Relaxed structures: Ba2LaRuO6

In Ba2LaRuO6, one O atom in 18 was replaced by C, As or Br. All runs used one cell of 30 atoms, in which the atoms and the lattice relaxed.

C substituting for O in Ba2LaRuO6 (R-3), 1 in 18, spin-polarized, not the ground state, relaxed in r2SCAN:
30
Lattice="-6.0386 -0.0085 0.0371 3.0122 -5.2938 0.0307 -0.0881 -0.1343 14.9252" pbc="T T T"
La -0.03 -0.016 0.031
O -2.9 -3.27 1.226
Ba -0.017 -3.505 1.31
O -1.827 -0.711 1.358
O -4.571 -1.068 1.521
Ru -3.028 -1.779 2.512
O -1.481 -2.488 3.468
O -4.227 -2.835 3.625
Ba -3.035 -5.326 3.793
O -3.149 -0.283 3.762
La -0.022 -3.552 5.023
O 0.183 -1.367 6.014
Ba -3.086 -1.839 6.13
O 1.562 -4.479 6.516
O -1.658 -4.046 6.462
Ru -0.091 -0.165 7.525
O -4.406 -0.889 8.346
C -1.127 -1.06 8.497
Ba -0.169 -3.835 8.694
O -3.042 -3.96 8.939
La -3.244 -1.972 10.067
O -0.015 -5.148 11.169
Ba 2.891 -5.363 11.359
O 1.052 -2.587 11.382
O -1.685 -2.91 11.557
Ru -0.15 -3.679 12.493
O 1.399 -4.417 13.449
O -1.369 -4.767 13.576
O -0.255 -2.219 13.792
Ba -3.138 -1.94 13.798

C substituting for O in Ba2LaRuO6 (R-3), 1 in 18, spin-polarized, not the ground state, relaxed in PBEsol:
30
Lattice="-5.9722 -0.0059 0.0389 2.9813 -5.2661 0.0353 -0.0922 -0.1502 14.7947" pbc="T T T"
La -0.031 -0.019 0.024
O -2.846 -3.253 1.212
Ba -0.017 -3.479 1.299
O -1.832 -0.682 1.338
O -4.554 -1.094 1.524
Ru -2.995 -1.771 2.494
O -1.431 -2.449 3.434
O -4.158 -2.852 3.612
O -3.138 -0.286 3.743
Ba -5.98 -0.043 3.728
La -0.015 -3.536 4.981
O 0.193 -1.366 5.95
Ba -3.035 -1.813 6.077
O -1.659 -4.013 6.418
O 1.522 -4.488 6.467
Ru -0.083 -0.174 7.459
O -4.327 -0.877 8.254
C -1.106 -1.084 8.452
Ba -0.161 -3.823 8.617
O -3.014 -3.948 8.875
La -3.209 -1.962 9.981
O -0.007 -5.123 11.057
Ba 2.855 -5.331 11.249
O 1.006 -2.556 11.275
O -1.71 -2.927 11.481
Ru -0.155 -3.673 12.386
O 1.41 -4.383 13.322
O -1.338 -4.79 13.47
O -0.279 -2.232 13.696
Ba -3.113 -1.959 13.686

C substituting for O in Ba2LaRuO6 (R-3), 1 in 18, spin-polarized, not the ground state, relaxed in HSE06:
30
Lattice="-6.0217 -0.0202 0.0371 2.9935 -5.2761 0.0341 -0.0883 -0.1443 14.8747" pbc="T T T"
La -0.028 -0.016 0.035
O -2.883 -3.267 1.228
Ba -0.025 -3.491 1.306
O -1.831 -0.712 1.347
O -4.559 -1.089 1.515
Ru -3.017 -1.78 2.504
O -1.472 -2.468 3.448
O -4.197 -2.833 3.615
O -3.146 -0.289 3.739
Ba -3.028 -5.327 3.789
La -0.025 -3.541 5.008
O 0.191 -1.361 5.993
Ba -3.091 -1.838 6.102
O -1.658 -4.016 6.437
O 1.537 -4.478 6.511
Ru -0.091 -0.167 7.5
O -4.391 -0.894 8.322
C -1.108 -1.072 8.445
Ba -0.198 -3.855 8.666
O -3.057 -3.979 8.926
La -3.255 -1.992 10.044
O -0.013 -5.147 11.141
Ba 2.864 -5.349 11.338
O 1.029 -2.589 11.341
O -1.691 -2.934 11.521
Ru -0.161 -3.683 12.453
O 1.386 -4.401 13.406
O -1.367 -4.767 13.531
O -0.272 -2.225 13.737
Ba -3.125 -1.955 13.765

As substituting for O in Ba2LaRuO6 (R-3), 1 in 18, spin-polarized, not the ground state, relaxed in r2SCAN:
30
Lattice="-6.1627 0.0191 0.151 3.0969 -5.2336 -0.0523 -0.3653 -0.0587 15.3599" pbc="T T T"
La -0.096 -0.031 0.096
Ba -0.083 -3.532 1.32
O -2.985 -3.243 1.366
O -4.493 -0.911 1.475
O -1.733 -0.803 1.575
Ru -3.126 -1.744 2.624
O -4.546 -2.686 3.581
Ba -3.094 -5.156 3.738
O -1.733 -2.575 3.771
O -3.251 -0.212 3.869
La 0.073 -3.487 5.08
O 0.477 -1.287 5.898
O 2.076 -4.283 6.05
Ba -3.04 -1.751 6.199
O -1.437 -3.856 6.884
Ru -2.795 -5.226 7.35
O -4.575 -0.937 8.559
As -1.39 -0.404 8.923
O -3.352 -4.122 9.221
Ba -0.675 -3.643 9.424
La -3.705 -1.909 10.501
O -0.615 -5.224 11.716
O 0.831 -2.771 11.686
O -1.997 -2.786 11.871
Ba -0.5 -0.154 12.02
Ru -0.532 -3.615 12.928
O 0.929 -4.438 13.972
O -1.859 -4.454 14.099
O -0.475 -2.035 14.106
Ba -3.579 -1.795 14.3

As substituting for O in Ba2LaRuO6 (R-3), 1 in 18, spin-polarized, not the ground state, relaxed in PBEsol:
30
Lattice="-6.1086 0.0358 0.1491 3.0842 -5.1998 -0.0484 -0.3606 -0.0665 15.2239" pbc="T T T"
La -0.093 -0.032 0.095
Ba -0.059 -3.505 1.315
O -2.882 -3.216 1.359
O -4.482 -0.956 1.449
O -1.74 -0.738 1.562
Ru -3.093 -1.722 2.604
O -4.486 -2.701 3.557
Ba -3.058 -5.103 3.704
O -1.689 -2.507 3.763
O -3.272 -0.191 3.833
La 0.077 -3.453 5.039
O 0.516 -1.27 5.829
O 2.057 -4.277 5.995
Ba -3 -1.728 6.125
O -1.43 -3.781 6.845
Ru -2.749 -5.169 7.287
O -4.536 -0.904 8.495
As -1.395 -0.425 8.835
O -3.324 -4.071 9.12
Ba -0.672 -3.628 9.362
La -3.658 -1.902 10.406
O -0.516 -5.193 11.606
O 0.801 -2.699 11.586
O -2.003 -2.826 11.754
Ba -0.499 -0.169 11.92
Ru -0.511 -3.597 12.811
O 0.979 -4.35 13.858
O -1.791 -4.499 13.968
O -0.545 -2.026 13.983
Ba -3.541 -1.785 14.192

As substituting for O in Ba2LaRuO6 (R-3), 1 in 18, spin-polarized, not the ground state, relaxed in HSE06:
30
Lattice="-6.1544 0.0083 0.1604 3.0837 -5.218 -0.052 -0.39 -0.0743 15.2931" pbc="T T T"
La -0.102 -0.032 0.1
Ba -0.113 -3.53 1.304
O -3 -3.214 1.35
O -4.467 -0.882 1.48
O -1.73 -0.801 1.594
Ru -3.131 -1.745 2.623
O -4.551 -2.679 3.538
O -1.764 -2.589 3.737
Ba -3.103 -5.138 3.756
O -3.249 -0.243 3.868
La 0.074 -3.49 5.078
O 0.467 -1.29 5.877
O 2.057 -4.254 6.007
Ba -3.048 -1.768 6.215
O -1.433 -3.866 6.841
Ru -2.795 -5.231 7.321
O -4.544 -0.943 8.537
As -1.389 -0.4 8.88
O -3.349 -4.134 9.164
Ba -0.711 -3.667 9.394
La -3.738 -1.922 10.467
O 0.81 -2.789 11.644
O -0.676 -5.238 11.671
O -1.995 -2.792 11.835
Ba -0.515 -0.177 11.972
Ru -0.569 -3.628 12.875
O 0.866 -4.474 13.898
O -1.905 -4.462 14.054
O -0.492 -2.043 14.056
Ba -3.618 -1.804 14.24

Br substituting for O in Ba2LaRuO6 (R-3), 1 in 18, spin-polarized, not the ground state, relaxed in r2SCAN:
30
Lattice="-6.2469 -0.1259 0.1176 3.0149 -5.2219 0.0053 -0.2813 -0.1783 15.0983" pbc="T T T"
La -0.088 -0.048 0.135
Ba -0.217 -3.601 1.297
O -3.036 -3.354 1.348
O -4.427 -0.943 1.343
O -1.653 -0.943 1.609
Ru -3.16 -1.821 2.586
O -4.678 -2.695 3.493
Ba -3.11 -5.267 3.823
O -1.877 -2.698 3.776
O -3.286 -0.273 3.78
La 0.044 -3.461 4.995
O 2.003 -4.228 6.029
O 0.338 -1.346 6.039
Ba -3.238 -1.871 6.163
O -1.462 -4.308 6.553
Ru -2.933 -5.182 7.372
O -4.736 -0.911 8.627
O -3.16 -3.735 8.655
Br -1.502 -0.923 8.699
Ba -0.616 -3.881 9.277
La -3.789 -2.2 10.301
O -1.926 -2.967 11.556
O 0.873 -2.988 11.589
O -3.507 -0.219 11.556
Ba -0.605 -0.368 11.806
Ru -0.57 -3.824 12.733
O -2.008 -4.656 13.769
O 0.822 -4.641 13.889
O -0.593 -2.207 13.891
Ba -3.477 -2.019 14.075
